Relaxed structures: Al4N3P

Films of Al4N3P with (11-20) faces were cut to different thicknesses. Each has the bulk's composition, and bare surfaces. Indices refer to the conventional cell of the ordered crystal (P3m1). The in-plane lattice was held at the bulk's, and all atoms relaxed.

The (11-20) surface of Al4N3P (P3m1), 4.9 Å film, relaxed in PBEsol:
24
Lattice="10.8123 0 0 0 5.6565 0 0 0 16.2661" pbc="T T F"
P 7.466 1.201 5.916
Al 8.481 4.87 6.437
N 1.976 0.909 6.63
N 4.477 4.721 6.633
N 10.276 4.757 6.615
Al 5.315 0.673 6.736
Al 0.195 0.75 6.775
Al 2.695 4.905 6.775
Al 8.334 1.739 8.133
N 4.599 1.814 8.133
Al 2.619 1.868 8.133
N 10.261 1.889 8.133
N 2.002 3.722 8.133
Al 4.999 3.703 8.133
Al 0.032 3.756 8.133
P 7.352 3.815 8.133
Al 5.315 0.673 9.53
Al 0.195 0.75 9.491
Al 2.695 4.905 9.491
N 1.976 0.909 9.636
N 4.477 4.721 9.633
N 10.276 4.757 9.651
Al 8.481 4.87 9.829
P 7.466 1.201 10.35

The (11-20) surface of Al4N3P (P3m1), 6.5 Å film, relaxed in PBEsol:
32
Lattice="10.8123 0 0 0 5.6565 0 0 0 17.8991" pbc="T T F"
P 7.457 1.182 5.739
Al 8.438 4.901 6.437
N 1.971 0.877 6.674
N 10.222 4.776 6.694
Al 5.405 0.703 6.847
N 4.519 4.78 6.751
Al 0.211 0.725 6.857
Al 2.743 4.924 6.897
Al 8.415 1.793 7.855
N 4.546 1.839 8.108
Al 2.61 1.886 8.079
N 10.305 1.894 8.122
Al 0.05 3.748 8.106
Al 5.031 3.692 8.135
P 7.378 3.798 8.125
N 2.008 3.734 8.16
N 2.008 0.906 9.739
Al 0.05 0.919 9.793
Al 5.031 0.864 9.765
P 7.378 0.97 9.774
Al 2.61 4.714 9.82
N 4.546 4.667 9.791
N 10.305 4.723 9.777
Al 8.415 4.621 10.044
Al 2.743 2.096 11.002
Al 0.211 3.553 11.042
N 4.519 1.952 11.148
Al 5.405 3.532 11.052
N 10.222 1.947 11.205
N 1.971 3.705 11.225
Al 8.438 2.073 11.462
P 7.457 4.01 12.16

The (11-20) surface of Al4N3P (P3m1), 8.2 Å film, relaxed in PBEsol:
40
Lattice="10.8123 0 0 0 5.6565 0 0 0 19.5321" pbc="T T F"
P 7.467 1.201 5.709
Al 8.479 4.908 6.32
N 1.981 0.894 6.716
N 10.25 4.777 6.684
N 4.524 4.797 6.77
Al 0.221 0.731 6.877
Al 5.428 0.71 6.875
Al 2.751 4.936 6.907
Al 8.403 1.79 7.845
P 7.37 3.798 7.937
Al 2.616 1.886 8.144
Al 0.065 3.75 8.12
N 4.557 1.853 8.17
N 10.297 1.895 8.159
N 2.004 3.728 8.169
Al 5.036 3.715 8.175
Al 0.078 0.941 9.766
N 2.028 0.945 9.766
Al 4.993 0.86 9.766
P 7.39 0.974 9.766
N 4.468 4.648 9.766
Al 8.484 4.636 9.766
Al 2.542 4.694 9.766
N 10.387 4.696 9.766
Al 2.616 1.886 11.389
N 4.557 1.853 11.362
N 10.297 1.895 11.373
N 2.004 3.728 11.363
Al 5.036 3.715 11.357
Al 0.065 3.75 11.412
P 7.37 3.798 11.595
Al 8.403 1.79 11.688
Al 2.751 4.936 12.625
Al 0.221 0.731 12.655
Al 5.428 0.71 12.657
N 1.981 0.894 12.816
N 4.524 4.797 12.763
N 10.25 4.777 12.848
Al 8.479 4.908 13.213
P 7.467 1.201 13.823
